Relaxed structures: Ti3GaAl2

Films of Ti3GaAl2 with (100) faces were cut to different thicknesses. Each has the bulk's composition, and bare surfaces. Indices refer to the conventional cell of the ordered crystal (C2/m). On the tetragonal axes of the simpler crystal in which Al and Ga aren't told apart, (100) is of the type {112}. The in-plane lattice was held at the bulk's, and all atoms relaxed.

Ti3GaAl2 (C2/m), relaxed in PBEsol (VASP):
{"group": "C2/m", "cell": {"a": 8.932, "b": 3.932, "c": 5.619, "beta": 109.34}, "sites": [["Al", "4i", 0.1668, 0.5, 0.834], ["Ga", "2c", 0, 0, 0.5], ["Ti", "2a", 0, 0, 0], ["Ti", "4i", 0.1674, 0.5, 0.3338]]}

The (100) surface of Ti3GaAl2 (C2/m), 4.2 Å film, relaxed in r2SCAN (VASP):
6
Lattice="5.6565 0 0 0 3.9597 0 0 0 15.8211" pbc="T T F"
Al 0.098 0 6.448
Ti 2.939 0 6.6
Ti 1.489 1.98 7.911
Ga 4.317 1.98 7.911
Ti 0.039 0 9.221
Al 2.88 0 9.373

The (100) surface of Ti3GaAl2 (C2/m), 4.2 Å film, relaxed in PBEsol (VASP):
6
Lattice="5.6188 0 0 0 3.9322 0 0 0 15.8211" pbc="T T F"
Al 5.589 0 6.382
Ti 2.79 0 6.733
Ti 1.479 1.966 7.911
Ga 4.289 1.966 7.911
Ti 0.168 0 9.088
Al 2.988 0 9.439

The (100) surface of Ti3GaAl2 (C2/m), 8.4 Å film, relaxed in r2SCAN (VASP):
12
Lattice="5.6565 0 0 0 3.9597 0 0 0 20.0351" pbc="T T F"
Al 0.168 0 6.446
Ti 2.986 0 6.567
Ga 4.383 1.98 7.819
Ti 1.579 1.98 7.932
Ti 0.101 0 9.271
Al 2.942 0 9.316
Al 1.525 1.98 10.719
Ti 4.367 1.98 10.764
Ti 2.889 0 12.104
Ga 0.085 0 12.216
Ti 1.482 1.98 13.468
Al 4.299 1.98 13.589

The (100) surface of Ti3GaAl2 (C2/m), 8.4 Å film, relaxed in PBEsol (VASP):
12
Lattice="5.6188 0 0 0 3.9322 0 0 0 20.0351" pbc="T T F"
Al 0.156 0 6.457
Ti 2.954 0 6.593
Ga 4.349 1.966 7.839
Ti 1.566 1.966 7.95
Ti 0.098 0 9.274
Al 2.924 0 9.317
Al 1.514 1.966 10.718
Ti 4.34 1.966 10.761
Ti 2.872 0 12.085
Ga 0.089 0 12.197
Ti 1.484 1.966 13.442
Al 4.282 1.966 13.578

The (100) surface of Ti3GaAl2 (C2/m), 12.6 Å film, relaxed in r2SCAN (VASP):
18
Lattice="5.6565 0 0 0 3.9597 0 0 0 24.249" pbc="T T F"
Al 0.143 0 6.434
Ti 2.964 0 6.559
Ga 4.361 1.98 7.788
Ti 1.547 1.98 7.93
Ti 0.052 0 9.266
Al 2.9 0 9.31
Al 1.513 1.98 10.721
Ti 4.323 1.98 10.704
Ga 0.15 0 12.124
Ti 2.978 0 12.124
Ti 1.634 1.98 13.545
Al 4.444 1.98 13.528
Al 3.057 0 14.939
Ti 0.248 0 14.983
Ti 4.41 1.98 16.319
Ga 1.595 1.98 16.461
Ti 2.992 0 17.69
Al 0.157 0 17.815

The (100) surface of Ti3GaAl2 (C2/m), 12.6 Å film, relaxed in PBEsol (VASP):
18
Lattice="5.6188 0 0 0 3.9322 0 0 0 24.249" pbc="T T F"
Al 0.119 0 6.453
Ti 2.92 0 6.601
Ga 4.317 1.966 7.821
Ti 1.524 1.966 7.968
Ti 0.041 0 9.278
Al 2.872 0 9.326
Al 1.491 1.966 10.737
Ti 4.286 1.966 10.708
Ga 0.149 0 12.124
Ti 2.959 0 12.124
Ti 1.631 1.966 13.541
Al 4.426 1.966 13.512
Al 3.045 0 14.923
Ti 0.257 0 14.971
Ti 4.393 1.966 16.281
Ga 1.601 1.966 16.428
Ti 2.997 0 17.648
Al 0.18 0 17.796

The (100) surface of Ti3GaAl2 (C2/m), 16.9 Å film, relaxed in r2SCAN (VASP):
24
Lattice="5.6565 0 0 0 3.9597 0 0 0 28.4629" pbc="T T F"
Al 0.135 0 6.424
Ti 2.957 0 6.558
Ga 4.354 1.98 7.778
Ti 1.542 1.98 7.926
Ti 0.04 0 9.249
Al 2.889 0 9.309
Al 1.505 1.98 10.711
Ti 4.317 1.98 10.693
Ga 0.142 0 12.096
Ti 2.972 0 12.131
Ti 1.595 1.98 13.54
Al 4.414 1.98 13.52
Ti 0.194 0 14.923
Al 3.032 0 14.943
Ti 4.474 1.98 16.332
Ga 1.648 1.98 16.367
Al 0.285 0 17.752
Ti 3.129 0 17.77
Ti 1.749 1.98 19.214
Al 4.557 1.98 19.154
Ti 0.248 0 20.537
Ga 3.093 0 20.685
Ti 4.489 1.98 21.905
Al 1.655 1.98 22.039

The (100) surface of Ti3GaAl2 (C2/m), 16.9 Å film, relaxed in PBEsol (VASP):
24
Lattice="5.6188 0 0 0 3.9322 0 0 0 28.4629" pbc="T T F"
Al 0.102 0 6.447
Ti 2.906 0 6.604
Ga 4.301 1.966 7.817
Ti 1.512 1.966 7.969
Ti 0.02 0 9.262
Al 2.854 0 9.334
Al 1.48 1.966 10.735
Ti 4.277 1.966 10.705
Ga 0.141 0 12.101
Ti 2.955 0 12.152
Al 4.389 1.966 13.516
Ti 1.59 1.966 13.55
Ti 0.188 0 14.913
Al 3.007 0 14.947
Ti 4.441 1.966 16.311
Ga 1.637 1.966 16.361
Al 0.297 0 17.728
Ti 3.12 0 17.758
Al 4.543 1.966 19.129
Ti 1.758 1.966 19.201
Ti 0.266 0 20.494
Ga 3.096 0 20.646
Ti 4.49 1.966 21.859
Al 1.675 1.966 22.016
